Relaxed structures: Ga3Al2P2Sb3

Films of Ga3Al2P2Sb3 with (11-20) faces were cut to different thicknesses. Each has the bulk's composition, and bare surfaces. Indices refer to the conventional cell of the ordered crystal (R3m). The in-plane lattice was held at the bulk's, and all atoms relaxed.

The (11-20) surface of Ga3Al2P2Sb3 (R3m), 4.1 Å film, relaxed in r2SCAN:
20
Lattice="17.1739 -0.001 0 -1.0052 7.1275 0 0 0 15.0712" pbc="T T F"
Sb 1.835 3.958 6.097
Sb 11.981 5.53 6.091
Sb 4.935 7.027 6.05
P 15.982 1.188 6.574
P 8.931 2.737 6.59
Ga 2.674 6.223 7.167
Ga 13.867 0.567 7.302
Al 6.828 2.06 7.318
Ga -0.438 3.29 7.262
Al 9.703 4.834 7.271
Al 10.205 1.27 7.8
Ga 13.364 4.131 7.769
Al 6.325 5.623 7.753
Ga -0.941 6.854 7.809
Ga 3.177 2.659 7.904
P 15.479 4.752 8.497
P 8.429 6.3 8.481
Sb 2.338 0.395 8.974
Sb 12.484 1.967 8.98
Sb 5.438 3.463 9.021

The (11-20) surface of Ga3Al2P2Sb3 (R3m), 4.1 Å film, relaxed in PBEsol:
20
Lattice="17.1244 0 0 -1.0019 7.1041 0 0 0 15.0712" pbc="T T F"
Sb 4.922 6.994 6.04
Sb 1.826 3.954 6.093
Sb 11.936 5.532 6.083
P 15.93 1.188 6.556
P 8.902 2.733 6.555
Ga 2.68 6.195 7.19
Ga 13.822 0.574 7.318
Al 6.819 2.03 7.336
Ga -0.434 3.278 7.273
Al 9.678 4.818 7.292
Al 6.318 5.582 7.736
Al 10.179 1.266 7.779
Ga 13.321 4.126 7.753
Ga -0.935 6.83 7.798
Ga 3.181 2.643 7.881
P 15.43 4.74 8.515
P 8.401 6.285 8.516
Sb 2.327 0.402 8.978
Sb 12.437 1.98 8.988
Sb 5.422 3.442 9.031

The (11-20) surface of Ga3Al2P2Sb3 (R3m), 6.2 Å film, relaxed in r2SCAN:
30
Lattice="17.1739 -0.001 0 -1.0052 7.1275 0 0 0 17.1423" pbc="T T F"
Sb 1.878 3.836 6.114
Sb 12.157 5.279 6.129
Sb 5.236 6.724 6.104
P 16.132 1.098 6.498
P 9.099 2.59 6.52
Ga 13.903 0.555 6.844
Ga 2.719 6.239 6.774
Al 6.877 2.029 6.864
Ga 16.605 3.357 6.997
Al 9.676 4.818 6.996
Ga 16.863 0.096 8.571
Sb 2.35 0.465 8.571
Al 9.837 1.586 8.571
Sb 12.488 1.923 8.571
Ga 2.731 3.096 8.571
Sb 5.401 3.408 8.571
Ga 13.064 4.504 8.571
P 15.461 4.77 8.571
Al 6.127 5.98 8.571
P 8.531 6.235 8.571
Ga 16.605 3.357 10.146
Al 9.676 4.818 10.146
Ga 13.903 0.555 10.298
Al 6.877 2.029 10.278
Ga 2.719 6.239 10.368
P 16.132 1.098 10.645
P 9.099 2.59 10.622
Sb 1.878 3.836 11.029
Sb 12.157 5.279 11.014
Sb 5.236 6.724 11.038

The (11-20) surface of Ga3Al2P2Sb3 (R3m), 6.2 Å film, relaxed in PBEsol:
30
Lattice="17.1244 0 0 -1.0019 7.1041 0 0 0 17.1423" pbc="T T F"
Sb 1.872 3.818 6.113
Sb 12.133 5.25 6.13
Sb 5.227 6.69 6.103
P 16.097 1.09 6.49
P 9.079 2.57 6.503
Ga 2.719 6.212 6.799
Ga 13.866 0.547 6.865
Al 6.857 2.011 6.902
Ga 16.56 3.345 7.015
Al 9.661 4.792 7.022
Ga 16.799 0.108 8.571
Sb 2.336 0.476 8.571
Al 9.785 1.595 8.571
Sb 12.441 1.927 8.571
Ga 2.698 3.112 8.571
Sb 5.369 3.422 8.571
Ga 13.019 4.511 8.571
P 15.414 4.766 8.571
Al 6.107 5.995 8.571
P 8.509 6.228 8.571
Ga 16.56 3.345 10.128
Al 9.661 4.792 10.121
Al 6.857 2.011 10.24
Ga 13.866 0.547 10.277
Ga 2.719 6.212 10.344
P 9.079 2.57 10.64
P 16.097 1.09 10.652
Sb 1.872 3.818 11.029
Sb 12.133 5.25 11.012
Sb 5.227 6.69 11.039

The (11-20) surface of Ga3Al2P2Sb3 (R3m), 8.3 Å film, relaxed in r2SCAN:
40
Lattice="17.1739 -0.001 0 -1.0052 7.1275 0 0 0 19.2135" pbc="T T F"
Sb 1.89 3.817 6.037
Sb 12.14 5.299 6.05
Sb 5.19 6.747 5.976
P 16.113 1.092 6.591
P 9.154 2.571 6.61
Ga 2.729 6.18 6.819
Al 6.941 1.958 6.937
Ga 13.898 0.501 6.964
Ga 16.698 3.323 7.131
Al 9.749 4.79 7.14
Al 6.142 5.905 8.346
Ga 2.898 2.987 8.368
Ga 13.17 4.425 8.36
Ga 16.9 0.03 8.564
Sb 2.371 0.414 8.604
Al 9.883 1.511 8.586
Sb 5.517 3.349 8.619
P 15.522 4.718 8.626
P 8.515 6.192 8.608
Sb 12.532 1.891 8.671
Sb 12.03 5.454 10.542
P 16.024 1.155 10.588
P 9.017 2.628 10.606
Ga 16.398 3.594 10.65
Sb 1.869 3.978 10.609
Al 9.381 5.075 10.627
Sb 5.014 6.912 10.595
Ga 2.395 6.551 10.846
Ga 13.672 0.861 10.853
Al 6.644 2.341 10.867
Al 10.251 1.226 12.073
Ga 16.196 6.887 12.083
Ga 13.395 4.065 12.25
Al 6.439 5.522 12.277
Ga 3.231 2.616 12.394
P 15.61 4.656 12.622
P 8.651 6.135 12.604
Sb 2.392 0.254 13.177
Sb 12.642 1.736 13.164
Sb 5.692 3.183 13.237

The (11-20) surface of Ga3Al2P2Sb3 (R3m), 8.3 Å film, relaxed in PBEsol:
40
Lattice="17.1244 0 0 -1.0019 7.1041 0 0 0 19.2135" pbc="T T F"
Sb 1.888 3.8 6.035
Sb 12.106 5.281 6.042
Sb 5.165 6.731 5.96
P 16.067 1.085 6.596
P 9.143 2.552 6.603
Ga 2.726 6.151 6.847
Ga 13.853 0.49 7.003
Al 6.93 1.936 6.988
Ga -0.46 3.307 7.158
Al 9.745 4.76 7.189
Ga 13.134 4.416 8.342
Al 6.114 5.902 8.324
Ga 2.888 2.985 8.362
Ga 16.844 0.032 8.574
Sb 2.359 0.417 8.619
Al 9.841 1.511 8.599
Sb 5.498 3.352 8.646
P 15.478 4.709 8.632
P 8.48 6.181 8.613
Sb 12.488 1.891 8.701
Sb 11.987 5.443 10.512
P 15.979 1.157 10.581
P 8.981 2.629 10.601
Ga 16.343 3.585 10.64
Sb 1.858 3.969 10.595
Al 9.34 5.063 10.615
Sb 4.997 6.904 10.567
Ga 13.635 0.864 10.871
Al 6.615 2.35 10.89
Ga 2.387 6.537 10.851
Al 10.246 1.208 12.024
Ga -0.961 6.859 12.056
Ga 13.352 4.042 12.211
Al 6.429 5.488 12.225
Ga 3.227 2.599 12.366
P 15.566 4.637 12.618
P 8.642 6.104 12.61
Sb 2.389 0.248 13.179
Sb 12.607 1.728 13.171
Sb 5.666 3.179 13.253
